Relaxed structures: TiNbCN

One point defect at a time was put into TiNbCN: Ti vacancy; Nb vacancy; Ti-on-Nb antisite. The perfect cell has 32 atoms. Its lattice was held, and the atoms relaxed.

A neutral Ti vacancy in TiNbCN (P4/mmm), 32-atom cell, relaxed in PBEsol (Quantum ESPRESSO):
{"group": "I4/mmm", "cell": {"a": 8.695, "c": 8.653}, "sites": [["C", "4d", 0, 0.5, 0.25], ["C", "4e", 0, 0, 0.2524], ["C", "8f", 0.25, 0.25, 0.25], ["N", "8i", 0, 0.2574, 0], ["N", "8j", 0, 0.2492, 0.5], ["Nb", "16n", 0, 0.2477, 0.2435], ["Ti", "2b", 0, 0, 0.5], ["Ti", "4c", 0, 0.5, 0], ["Ti", "8h", 0.2478, 0.2478, 0]]}

A neutral Nb vacancy in TiNbCN (P4/mmm), 32-atom cell, relaxed in PBEsol (Quantum ESPRESSO):
{"group": "I4/mmm", "cell": {"a": 8.695, "c": 8.653}, "sites": [["C", "8i", 0, 0.2492, 0], ["C", "8j", 0, 0.2506, 0.5], ["N", "4d", 0, 0.5, 0.25], ["N", "4e", 0, 0, 0.2514], ["N", "8f", 0.25, 0.25, 0.25], ["Nb", "2b", 0, 0, 0.5], ["Nb", "4c", 0, 0.5, 0], ["Nb", "8h", 0.2458, 0.2458, 0], ["Ti", "16n", 0, 0.2418, 0.246]]}

A neutral Ti-on-Nb antisite in TiNbCN (P4/mmm), 32-atom cell, relaxed in PBEsol (Quantum ESPRESSO):
{"group": "I4/mmm", "cell": {"a": 8.695, "c": 8.653}, "sites": [["C", "8i", 0, 0.2468, 0], ["C", "8j", 0, 0.2502, 0.5], ["N", "4d", 0, 0.5, 0.25], ["N", "4e", 0, 0, 0.2466], ["N", "8f", 0.25, 0.25, 0.25], ["Nb", "2b", 0, 0, 0.5], ["Nb", "4c", 0, 0.5, 0], ["Nb", "8h", 0.2487, 0.2487, 0], ["Ti", "2a", 0, 0, 0], ["Ti", "16n", 0, 0.2481, 0.2493]]}
